Relaxed structures: TaNbS2Se2

In a sheet of TaNbS2Se2, every Nb atom was replaced by V, Mo or W. Each began in the structure of TaNbS2Se2, and the atoms and the in-plane lattice relaxed within its symmetry.

A sheet of TaNbS2Se2, relaxed in PBE (GPAW):
6
Lattice="3.4386 0 0 0 5.9418 0 0 0 16.4233" pbc="T T F"
Se 1.719 4.959 6.51
S 0 1.973 6.719
Ta 0 0 8.212
Nb 1.719 2.971 8.212
S 0 3.969 9.705
Se 1.719 0.983 9.913

A sheet of TaNbS2Se2, relaxed in WC (SIESTA):
6
Lattice="3.4088 0 0 0 5.8789 0 0 0 16.4233" pbc="T T F"
Se 1.704 4.908 6.499
S 0 1.948 6.72
Ta 0 0 8.212
Nb 1.704 2.939 8.212
S 0 3.931 9.703
Se 1.704 0.971 9.924

A sheet of TaVS2Se2, spin-polarized, relaxed in PBEsol (ABINIT):
6
Lattice="3.3056 0 0 0 5.7451 0 0 0 16.3319" pbc="T T F"
Se 1.653 4.733 6.485
S 0 1.966 6.739
Ta 0 0 8.166
V 1.653 2.873 8.166
S 0 3.779 9.593
Se 1.653 1.012 9.847

A sheet of TaVS2Se2, spin-polarized, relaxed in PBE (GPAW):
6
Lattice="3.3809 0 0 0 5.8878 0 0 0 16.3319" pbc="T T F"
Se 1.69 4.862 6.488
S 0 1.998 6.745
Ta 0 0 8.166
V 1.69 2.944 8.166
S 0 3.89 9.587
Se 1.69 1.026 9.844

A sheet of TaVS2Se2, spin-polarized, relaxed in WC (SIESTA):
6
Lattice="3.3385 0 0 0 5.7983 0 0 0 16.3319" pbc="T T F"
Se 1.669 4.785 6.473
S 0 1.975 6.747
Ta 0 0 8.166
V 1.669 2.899 8.166
S 0 3.824 9.585
Se 1.669 1.013 9.859

A sheet of TaMoS2Se2, unstable to distortion according to a learned potential, relaxed in PBEsol (ABINIT):
6
Lattice="3.2671 0 0 0 5.6579 0 0 0 16.379" pbc="T T F"
Se 1.634 4.701 6.446
S 0 1.912 6.666
Ta 0 0 8.19
Mo 1.634 2.829 8.19
S 0 3.746 9.714
Se 1.634 0.957 9.933

A sheet of TaMoS2Se2, unstable to distortion according to a learned potential, relaxed in PBE (GPAW):
6
Lattice="3.3258 0 0 0 5.7749 0 0 0 16.379" pbc="T T F"
Se 1.663 4.797 6.449
S 0 1.946 6.674
Ta 0 0 8.19
Mo 1.663 2.887 8.19
S 0 3.829 9.706
Se 1.663 0.978 9.93

A sheet of TaMoS2Se2, unstable to distortion according to a learned potential, relaxed in WC (SIESTA):
6
Lattice="3.2927 0 0 0 5.695 0 0 0 16.379" pbc="T T F"
Se 1.646 4.735 6.429
S 0 1.919 6.671
Ta 0 0 8.19
Mo 1.646 2.848 8.19
S 0 3.776 9.708
Se 1.646 0.96 9.95

A sheet of TaWS2Se2, unstable to distortion according to a learned potential, relaxed in PBEsol (ABINIT):
6
Lattice="3.2662 0 0 0 5.6585 0 0 0 16.3858" pbc="T T F"
Se 1.633 4.698 6.447
S 0 1.916 6.664
Ta 0 0 8.193
W 1.633 2.829 8.193
S 0 3.743 9.722
Se 1.633 0.96 9.939

A sheet of TaWS2Se2, unstable to distortion according to a learned potential, relaxed in PBE (GPAW):
6
Lattice="3.3244 0 0 0 5.7777 0 0 0 16.3858" pbc="T T F"
Se 1.662 4.794 6.451
S 0 1.953 6.675
Ta 0 0 8.193
W 1.662 2.889 8.193
S 0 3.825 9.711
Se 1.662 0.984 9.935

A sheet of TaWS2Se2, unstable to distortion according to a learned potential, relaxed in WC (SIESTA):
6
Lattice="3.2922 0 0 0 5.7007 0 0 0 16.3858" pbc="T T F"
Se 1.646 4.739 6.428
S 0 1.926 6.673
Ta 0 0 8.193
W 1.646 2.85 8.193
S 0 3.774 9.713
Se 1.646 0.962 9.957

A sheet of TaVS2Se2, held on the lattice of TaNbS2Se2, spin-polarized, relaxed in PBEsol (ABINIT):
6
Lattice="3.3842 0 0 0 5.8507 0 0 0 16.4233" pbc="T T F"
Se 1.692 4.83 6.561
S 0 1.995 6.812
Ta 0 0 8.212
V 1.692 2.925 8.212
S 0 3.855 9.611
Se 1.692 1.021 9.863

A sheet of TaVS2Se2, held on the lattice of TaNbS2Se2, spin-polarized, relaxed in PBE (GPAW):
6
Lattice="3.4384 0 0 0 5.9419 0 0 0 16.4233" pbc="T T F"
Se 1.719 4.915 6.554
S 0 2.013 6.81
Ta 0 0 8.212
V 1.719 2.971 8.212
S 0 3.929 9.613
Se 1.719 1.027 9.869

A sheet of TaVS2Se2, held on the lattice of TaNbS2Se2, spin-polarized, relaxed in WC (SIESTA):
6
Lattice="3.4088 0 0 0 5.8782 0 0 0 16.4233" pbc="T T F"
Se 1.704 4.859 6.547
S 0 1.996 6.816
Ta 0 0 8.212
V 1.704 2.939 8.212
S 0 3.883 9.607
Se 1.704 1.019 9.877
